Relaxed structures: PbSnS2

In PbSnS2, one Pb atom in 9 was replaced by In, Sb or Au. All runs used one cell of 36 atoms, in which the atoms and the lattice relaxed.

PbSnS2 (P3m1), relaxed in r2SCAN+rVV10:
{"group": "P3m1", "cell": {"a": 3.986, "c": 7.792}, "sites": [["Pb", "1a", 0, 0, 0.505], ["S", "1b", "1/3", "2/3", 0.821], ["S", "1c", "2/3", "1/3", 0.3086], ["Sn", "1a", 0, 0, 0.0071]]}

PbSnS2 (P3m1), relaxed in r2SCAN+rVV10+SOC:
{"group": "P3m1", "cell": {"a": 3.96, "c": 7.92}, "sites": [["Pb", "1a", 0, 0, 0.5023], ["S", "1b", "1/3", "2/3", 0.8238], ["S", "1c", "2/3", "1/3", 0.3101], ["Sn", "1a", 0, 0, 0.0054]]}

In substituting for Pb in PbSnS2 (P3m1), 1 in 9, relaxed in r2SCAN+rVV10:
{"group": "R3m", "cell": {"a": 11.868, "c": 23.348}, "sites": [["In", "3a", 0, 0, 0.1646], ["Pb", "3a", 0, 0, 0.5012], ["Pb", "3a", 0, 0, 0.8355], ["Pb", "18c", 0.0009, 0.3311, 0.169], ["S", "9b", 0.1098, 0.5549, 0.1028], ["S", "9b", 0.1101, 0.2202, 0.1008], ["S", "9b", 0.1105, 0.5553, 0.4361], ["S", "9b", 0.2214, 0.4427, 0.6071], ["S", "9b", 0.2217, 0.4435, 0.9395], ["S", "9b", 0.2218, 0.4435, 0.274], ["Sn", "3a", 0, 0, 0.0035], ["Sn", "3a", 0, 0, 0.3333], ["Sn", "3a", 0, 0, 0.6693], ["Sn", "18c", 0, 0.3351, 0.6704]]}

In substituting for Pb in PbSnS2 (P3m1), 1 in 9, relaxed in rVV10:
{"group": "R3m", "cell": {"a": 12.208, "c": 22.857}, "sites": [["In", "3a", 0, 0, 0.1686], ["Pb", "3a", 0, 0, 0.503], ["Pb", "3a", 0, 0, 0.838], ["Pb", "18c", 0.0009, 0.3319, 0.1711], ["S", "9b", 0.1102, 0.5551, 0.1008], ["S", "9b", 0.1107, 0.2214, 0.0989], ["S", "9b", 0.1111, 0.2221, 0.7678], ["S", "9b", 0.2213, 0.4426, 0.938], ["S", "9b", 0.2216, 0.4431, 0.6051], ["S", "9b", 0.2218, 0.4437, 0.2714], ["Sn", "3a", 0, 0, 0.0061], ["Sn", "3a", 0, 0, 0.3347], ["Sn", "3a", 0, 0, 0.6704], ["Sn", "18c", 0.0005, 0.335, 0.672]]}

Sb substituting for Pb in PbSnS2 (P3m1), 1 in 9, relaxed in r2SCAN+rVV10:
{"group": "R3m", "cell": {"a": 11.901, "c": 23.588}, "sites": [["Pb", "3a", 0, 0, 0.499], ["Pb", "3a", 0, 0, 0.8352], ["Pb", "18c", 0.0014, 0.3342, 0.5032], ["S", "9b", 0.1027, 0.2055, 0.106], ["S", "9b", 0.1094, 0.5547, 0.4375], ["S", "9b", 0.1104, 0.5552, 0.1019], ["S", "9b", 0.2205, 0.4409, 0.6043], ["S", "9b", 0.2207, 0.4414, 0.2777], ["S", "9b", 0.2218, 0.4436, 0.9378], ["Sb", "3a", 0, 0, 0.1625], ["Sn", "3a", 0, 0, 0.3312], ["Sn", "3a", 0, 0, 0.6727], ["Sn", "3a", 0, 0, 0.9966], ["Sn", "18c", 0.0025, 0.3334, 0.0021]]}

Sb substituting for Pb in PbSnS2 (P3m1), 1 in 9, relaxed in rVV10:
{"group": "R3m", "cell": {"a": 12.244, "c": 23.037}, "sites": [["Pb", "3a", 0, 0, 0.5017], ["Pb", "3a", 0, 0, 0.836], ["Pb", "18c", 0.0018, 0.3351, 0.5048], ["S", "9b", 0.1026, 0.2051, 0.1049], ["S", "9b", 0.1107, 0.5553, 0.4348], ["S", "9b", 0.1109, 0.2219, 0.4342], ["S", "9b", 0.2201, 0.4402, 0.6035], ["S", "9b", 0.2204, 0.4408, 0.2746], ["S", "9b", 0.2218, 0.4436, 0.9366], ["Sb", "3a", 0, 0, 0.1644], ["Sn", "3a", 0, 0, 0.3332], ["Sn", "3a", 0, 0, 0.6724], ["Sn", "3a", 0, 0, 0.9984], ["Sn", "18c", 0.0014, 0.3344, 0.0039]]}

Au substituting for Pb in PbSnS2 (P3m1), 1 in 9, relaxed in r2SCAN+rVV10:
{"group": "R3m", "cell": {"a": 11.862, "c": 23.425}, "sites": [["Au", "3a", 0, 0, 0.1074], ["Pb", "3a", 0, 0, 0.5014], ["Pb", "3a", 0, 0, 0.8327], ["Pb", "18c", 0.0048, 0.3373, 0.839], ["S", "9b", 0.0948, 0.5474, 0.7693], ["S", "9b", 0.1056, 0.5528, 0.1052], ["S", "9b", 0.108, 0.554, 0.4369], ["S", "9b", 0.2209, 0.4419, 0.6068], ["S", "9b", 0.2211, 0.4422, 0.9441], ["S", "9b", 0.2219, 0.111, 0.6078], ["Sn", "3a", 0, 0, 0.3348], ["Sn", "3a", 0, 0, 0.6676], ["Sn", "3a", 0, 0, 0.9912], ["Sn", "18c", 0.001, 0.3343, 0.0075]]}

Au substituting for Pb in PbSnS2 (P3m1), 1 in 9, relaxed in rVV10:
{"group": "R3m", "cell": {"a": 12.188, "c": 23.029}, "sites": [["Au", "3a", 0, 0, 0.1117], ["Pb", "3a", 0, 0, 0.4996], ["Pb", "3a", 0, 0, 0.8318], ["Pb", "18c", 0.0042, 0.3366, 0.8423], ["S", "9b", 0.0967, 0.5483, 0.7699], ["S", "9b", 0.1045, 0.5523, 0.1027], ["S", "9b", 0.1059, 0.5529, 0.4354], ["S", "9b", 0.2204, 0.4408, 0.9407], ["S", "9b", 0.2211, 0.4422, 0.6051], ["S", "9b", 0.2222, 0.1111, 0.6062], ["Sn", "3a", 0, 0, 0.3301], ["Sn", "3a", 0, 0, 0.6673], ["Sn", "3a", 0, 0, 0.9904], ["Sn", "18c", 0.0022, 0.335, 0.01]]}

Au substituting for Pb in PbSnS2 (P3m1), 1 in 9, relaxed in r2SCAN+rVV10+SOC:
{"group": "R3m", "cell": {"a": 11.786, "c": 23.858}, "sites": [["Au", "3a", 0, 0, 0.1046], ["Pb", "3a", 0, 0, 0.502], ["Pb", "3a", 0, 0, 0.8326], ["Pb", "18c", 0.005, 0.3374, 0.8373], ["S", "9b", 0.0947, 0.5474, 0.7697], ["S", "9b", 0.107, 0.5535, 0.1065], ["S", "9b", 0.1092, 0.5546, 0.4374], ["S", "9b", 0.2207, 0.4414, 0.6078], ["S", "9b", 0.2215, 0.443, 0.9456], ["S", "9b", 0.2222, 0.1111, 0.6091], ["Sn", "3a", 0, 0, 0.3365], ["Sn", "3a", 0, 0, 0.668], ["Sn", "3a", 0, 0, 0.9912], ["Sn", "18c", 0.0002, 0.3328, 0.3396]]}
